Relaxed structures: SrCd

In SrCd, a fraction x of the Sr atoms was replaced by Ca. Every composition used one cell of 4 atoms with 2 of these sites, and the atoms and the lattice relaxed.

SrCd (Pm-3m), relaxed in revPBE (GPAW):
{"group": "Pm-3m", "cell": {"a": 4.132}, "sites": [["Cd", "1a", 0, 0, 0], ["Sr", "1b", 0.5, 0.5, 0.5]]}

SrCaCd2 (Fm-3m), relaxed in revPBE (GPAW):
{"group": "Fm-3m", "cell": {"a": 8.039}, "sites": [["Ca", "4b", 0, 0, 0.5], ["Cd", "8c", 0.25, 0.25, 0.25], ["Sr", "4a", 0, 0, 0]]}

CaCd (Pm-3m), relaxed in PBE (VASP):
{"group": "Pm-3m", "cell": {"a": 3.847}, "sites": [["Ca", "1b", 0.5, 0.5, 0.5], ["Cd", "1a", 0, 0, 0]]}

CaCd (Pm-3m), relaxed in revPBE (GPAW):
{"group": "Pm-3m", "cell": {"a": 3.899}, "sites": [["Ca", "1b", 0.5, 0.5, 0.5], ["Cd", "1a", 0, 0, 0]]}
